Computed properties of TiRuTaVO8 (Imm2)

TiRuTaVO8 was built from Ti2TaVO8 (Imm2; itself made from TiTaO4 by substitution) by replacing 50% of the Ti by Ru in an ordered pattern.

The geometry is from PBEsol (our DFT code, 420 eV cutoff) under symmetry constraints. Values from the machine-learned potential MACE-MPA-0 follow a separate relaxation.

Computing times, on virtual CPUs of a shared AMD EPYC server
Method | k-points | One run
PBEsol (our DFT code) | 8×8×8 | 3 min on 1 CPU
HSE06 (VASP) | 4×4×4 | not given
MACE-MPA-0 | n/a | under 1 s on 1 CPU
One run is the wall time to compute the 12-atom cell from scratch, at fixed geometry with those k-points, plus any analysis of its bands, orbitals and charges, which differs between methods.

PBEsol often misses the gap of magnetic compounds like this one. The density of states is a broadened average over interpolated bands, and can be 20% or more from the value at the Fermi level itself. Bulk TiRuTaVO8 was computed with parallel spins. At its relaxed geometry under PBEsol, the lower of two antiparallel starts ends within 15 meV per magnetic atom, so the true order is left open.

Property | PBEsol | MACE-MPA-0
Formation energy (eV/atom) | −2.375 | n/a
Spin moment per atom (μB) | 0.01 | n/a
Volume per atom (Å³) | 10.56 | 11.24
Bulk modulus (GPa) | n/a | 183
Density of states within 0.4 eV of E_F (states/eV per atom) | 0.38 | n/a

It has no band gap in PBEsol, and the states at the Fermi level are mainly Ru d and V d. The hybrid HSE06 in our DFT code has no result, as its electronic state failed the program's own checks. PBEsol+DMFT in the program w2dynamics has no result, as its self-consistent loop didn't settle.

At 0 K, PBEsol finds it unstable, with imaginary vibration at the zone centre (down to 45i cm⁻¹).

Orthorhombic, Imm2 (No. 44), with a = 6.582 Å, b = 6.589 Å, c = 5.842 Å
O 4c (0.303, 0, 0.246), 4c (0.299, 0, 0.746), 4d (0, 0.207, 0.515), 4d (0, 0.191, 0.990)
Ru 2a (0, 0, 0.264)
Ti 2b (1/2, 0, 0.010)
V 2a (0, 0, 0.726)
Ta 2b (0, 1/2, 0.006)